Computed properties of Ru6Zn4SiGe (C2/m)

This crystal was modelled from Ru3Al2Si (Cmmm) by replacing Al by Zn, then replacing 50% of the Si by Ge in an ordered pattern.

Our DFT code relaxed the cell in r2SCAN, with our DFT code's soft PAW datasets, plane waves to 500 eV, Gaussian smearing of 0.1 eV. A copy was also relaxed with the hybrid HSE06 (our DFT code) and PBEsol (our DFT code).

Computing times, on virtual CPUs of a shared AMD EPYC server
Method | k-points | One run
r2SCAN (our DFT code) | 6×6×5 | 92 s on 1 CPU
PBEsol (our DFT code) | 6×6×5 | 79 s on 1 CPU
r2SCAN+SOC (our DFT code) | 6×6×5 | 2.5 min on 2 CPUs
HSEsol (our DFT code) | 6×6×5 | 2.4 min on 6 CPUs
HSE06 (our DFT code) | 6×6×5 | 2.5 min on 6 CPUs
One run is the wall time to compute the 12-atom cell from scratch, at fixed geometry with those k-points, plus any analysis of its bands, orbitals and charges, which differs between methods.

HSE06 tends to make a metal's bands too wide and its moments too large, so a GGA is often nearer to measurement. The density of states is a broadened average over interpolated bands, and can be 20% or more from the value at the Fermi level itself.

data_Ru6Zn4SiGe
_symmetry_space_group_name_H-M 'C2/m'
_symmetry_Int_Tables_number 12
_cell_length_a 8.452
_cell_length_b 5.909
_cell_length_c 6.703
_cell_angle_alpha 90
_cell_angle_beta 108.32
_cell_angle_gamma 90
loop_
_atom_site_label
_atom_site_fract_x
_atom_site_fract_y
_atom_site_fract_z
Zn1 0.1594 0 0.6492
Zn2 0.3331 0 0.3471
Ge1 0 0 0
Si1 0 0.5 0
Ru1 0.25 0.25 0
Ru2 0.0769 0.2575 0.3093

Property | Method and value
Formation energy (eV/atom) | r2SCAN gives −0.139, HSE06 gives −0.181, PBEsol gives −0.133
Volume per atom (Å³) | r2SCAN gives 13.24, HSE06 gives 13.22, PBEsol gives 13.10
Bulk modulus (GPa) | HSE06 gives 213, PBEsol gives 219
Density of states within 0.4 eV of E_F (states/eV per atom) | r2SCAN gives 0.94, HSE06 gives 0.71, PBEsol gives 0.96

It has no band gap in r2SCAN, and the states at the Fermi level are mainly Ru d. It has none in HSEsol or HSE06 either. mBEEF in the program VASP has no result, as its relaxation didn't settle in 14 steps.

At 0 K, r2SCAN finds no imaginary vibration at the zone centre, though the machine-learned potential SevenNet-l3i5 finds it unstable, with imaginary vibration at the zone centre (down to 65i cm⁻¹).